Relaxed structures: CuSn2S4

In CuSn2S4, one Cu atom in 4 was replaced by Zn, Ag or Cd. All runs used one cell of 28 atoms, in which the atoms and the lattice relaxed.

CuSn2S4 (I41/amd), relaxed in PBEsol (VASP):
{"group": "I4_1/amd", "origin": 2, "cell": {"a": 7.444, "c": 10.521}, "sites": [["Cu", "4b", 0, 0.25, 0.375], ["S", "16h", 0, 0.0007, 0.2505], ["Sn", "8c", 0, 0, 0]]}

Zn substituting for Cu in CuSn2S4 (I41/amd), 1 in 4, relaxed in PBEsol (VASP):
{"group": "P-4m2", "cell": {"a": 7.503, "c": 10.536}, "sites": [["Cu", "1d", 0, 0, 0.5], ["Cu", "2g", 0, 0.5, 0.7467], ["S", "4j", 0, 0.2513, 0.3784], ["S", "4j", 0, 0.2544, 0.8734], ["S", "4k", 0.247, 0.5, 0.1273], ["S", "4k", 0.2521, 0.5, 0.6278], ["Sn", "4j", 0, 0.2437, 0.1261], ["Sn", "4k", 0.2491, 0.5, 0.3787], ["Zn", "1b", 0.5, 0.5, 0]]}

Ag substituting for Cu in CuSn2S4 (I41/amd), 1 in 4, relaxed in PBEsol (VASP):
{"group": "P-4m2", "cell": {"a": 7.493, "c": 10.609}, "sites": [["Ag", "1b", 0.5, 0.5, 0], ["Cu", "1d", 0, 0, 0.5], ["Cu", "2g", 0, 0.5, 0.7523], ["S", "4j", 0, 0.2477, 0.3773], ["S", "4j", 0, 0.2526, 0.8781], ["S", "4k", 0.2365, 0.5, 0.1341], ["S", "4k", 0.2507, 0.5, 0.6291], ["Sn", "4j", 0, 0.2463, 0.1297], ["Sn", "4k", 0.2479, 0.5, 0.3804]]}

Cd substituting for Cu in CuSn2S4 (I41/amd), 1 in 4, relaxed in PBEsol (VASP):
{"group": "P-4m2", "cell": {"a": 7.552, "c": 10.611}, "sites": [["Cd", "1b", 0.5, 0.5, 0], ["Cu", "1d", 0, 0, 0.5], ["Cu", "2g", 0, 0.5, 0.7478], ["S", "4j", 0, 0.2499, 0.3802], ["S", "4j", 0, 0.2572, 0.8764], ["S", "4k", 0.2325, 0.5, 0.1356], ["S", "4k", 0.2537, 0.5, 0.631], ["Sn", "4j", 0, 0.2393, 0.1302], ["Sn", "4k", 0.247, 0.5, 0.3834]]}
